Crystal record: Ni3PtAg2Cu2Al8 (Fmm2)

Ni3PtAg2Cu2Al8 was modelled from Pt2AgCuAl4 (Pmm2; itself made from CuAl3 by substitution) by replacing 75% of the Pt by Ni in an ordered pattern.

Method
r2SCAN: meta-GGA DFT (VASP), gave the structure
PET-OMat-S: machine-learned potential, relaxed for itself

Computing times, on virtual CPUs of a shared Intel Xeon server
Method | k-points | One run
r2SCAN (VASP) | 6×6×6 | 4.1 min on 16 CPUs
PET-OMat-S | n/a | under 1 s on 1 CPU
One run is the wall time to compute the 16-atom cell from scratch, at fixed geometry with those k-points, plus any analysis of its bands, orbitals and charges, which differs between methods.

The properties listed below are for a state with no moment on Ni. The density of states is a broadened average over interpolated bands, and can be 20% or more from the value at the Fermi level itself.

Structure
The crystal is orthorhombic, Fmm2 (No. 42), with a = 7.605 Å, b = 7.614 Å, c = 15.183 Å. Its sites are Al 8b (1/4, 1/4, 0.1044), 8d (0.251, 0, 0.2378), 4a (0, 0, 0.3911), 4a (0, 0, 0.8950), 8b (1/4, 1/4, 0.3885); Cu 8c (0, 0.256, 0.0017); Ag 8c (0, 0.257, 0.2586); Ni 4a (0, 0, 0.6229), 8d (0.246, 0, 0.4927); Pt 4a (0, 0, 0.1236).

Stability
At 0 K, PET-OMat-S finds no imaginary vibration in a supercell of 64 atoms. Its r2SCAN energy of mixing from Pt2AgCuAl4 and Ni2AgCuAl4 in the Pmm2 structure is −5 meV/atom.

Properties
Property | r2SCAN | PET-OMat-S
Formation energy (eV/atom) | −0.308 | −0.308
Volume per atom (Å³) | 13.74 | 14.13
Bulk modulus (GPa) | n/a | 116
Density of states within 0.4 eV of E_F (states/eV per atom) | 0.28 | n/a

It has no band gap in r2SCAN.